Computed properties of In6GaPAs6 (Imm2)

The starting structure is that of InAs (F-43m), with 1/7 of the In replaced by Ga and 1/7 of the As replaced by P in one ordered arrangement.

How was it computed?
Structure relaxed by PBE in the program VASP. Relaxed separately: the machine-learned potential SevenNet-0+D3(BJ).

Computing times, on virtual CPUs of a shared server
Method | k-points | One run
PBE (VASP) | 6×6×6 | 3.9 min on 16 CPUs
SevenNet-0+D3(BJ) | n/a | under 1 s on 1 CPU
One run is the wall time to compute the 14-atom cell from scratch, at fixed geometry with those k-points, plus any analysis of its bands, orbitals and charges, which differs between methods.

The formation energy's elemental references include orthorhombic P.

Where are the atoms?
The crystal is orthorhombic (Imm2). Its primitive cell in POSCAR format:
In6GaPAs6
1.0
0 0 4.3106
4.3112 0 0
-2.1556 21.3216 2.1553
P Ga As In
1 1 6 6
Direct
0.8599 0.1401 0.2801
0.9627 0.5373 0.0745
0.9945 0.0055 0.011
0.431 0.569 0.1379
0.289 0.711 0.422
0.7154 0.2846 0.5691
0.1418 0.8582 0.7163
0.5682 0.4318 0.8635
0.3941 0.1059 0.2117
0.8257 0.6743 0.3486
0.2523 0.2477 0.4955
0.6786 0.8214 0.6427
0.105 0.395 0.7899
0.5315 0.9685 0.937

Ga has 4 As at 2.54 to 2.55 Å.

What is known of its stability?
At 0 K, SevenNet-0+D3(BJ) finds no imaginary vibration in a supercell of 56 atoms.

What does the calculation predict?
Property | Method and value
Formation energy (eV/atom) | PBE gives −0.243, SevenNet-0+D3(BJ) gives −0.182
Volume per atom (Å³) | PBE gives 28.30, SevenNet-0+D3(BJ) gives 27.11
Bulk modulus (GPa) | SevenNet-0+D3(BJ) gives 53

It has no band gap in PBE. The tight-binding model GFN1-xTB has no result, as it failed a test of convergence.